Tetragonal La2NClI2 from first principles

The starting structure is that of LaOF (P4/nmm), with F replaced by I and O replaced by equal parts of N and Cl in one ordered arrangement.

Our DFT code relaxed the cell in PBEsol, with our DFT code's soft PAW datasets, plane waves to 420 eV, Gaussian smearing of 0.1 eV. That geometry also served for the hybrid HSE06 (our DFT code) and r2SCAN+D4 (VASP). A copy was also relaxed with the machine-learned potential SevenNet-l3i5.

Computing times, on virtual CPUs of a shared Intel Xeon (Granite Rapids) server
Method | k-points | One run
PBEsol (our DFT code) | 8×8×6 | 1.7 min on 1 CPU
r2SCAN+D4 (VASP) | 8×8×6 | not given
HSE06 (our DFT code) | 5×5×3 | 3.9 min on 1 CPU
SevenNet-l3i5 | n/a | under 1 s on 1 CPU
One run is the wall time to compute the 6-atom cell from scratch, at fixed geometry with those k-points, plus any analysis of its bands, orbitals and charges, which differs between methods.

A machine-learned potential finds that this structure, once disturbed, distorts and gains at least 450 meV per atom. Spin-orbit coupling is left out of the properties listed below, though the crystal holds I. The formation energy's elemental references include the I2 molecule.

The crystal is tetragonal (P-4m2). Its primitive cell in fractional coordinates:
a, b, c = 4.914, 4.914, 7.01 Å; α, β, γ = 90°, 90°, 90°
N 0.5 0.5 0.5
Cl 0 0 0.5
I 0.5 0.5 0
I 0 0 0
La 0.5 0 0.672
La 0 0.5 0.328

La has 2 Cl at 2.74, 4 I at 3.37 and 2 N at 2.74 Å.

At 0 K, SevenNet-l3i5 finds it unstable, with imaginary vibration at the zone centre (down to 170i cm⁻¹).

Property | Method and value
Band gap (eV) | PBEsol gives 1.09, HSE06 gives 1.82, r2SCAN+D4 gives 1.39
Formation energy (eV/atom) | PBEsol gives −1.419, SevenNet-l3i5 gives −1.425
Volume per atom (Å³) | PBEsol gives 28.21, SevenNet-l3i5 gives 29.17
Harmonic-mean electron mass (m_e) | PBEsol gives 0.678
Harmonic-mean hole mass (m_e) | PBEsol gives 1.65

In PBEsol the gap is indirect; the valence edge is mainly N p; the conduction edge is mainly La d. The hybrid HSE06@PBE in the program GPAW has no result, as it didn't converge within the allowed steps.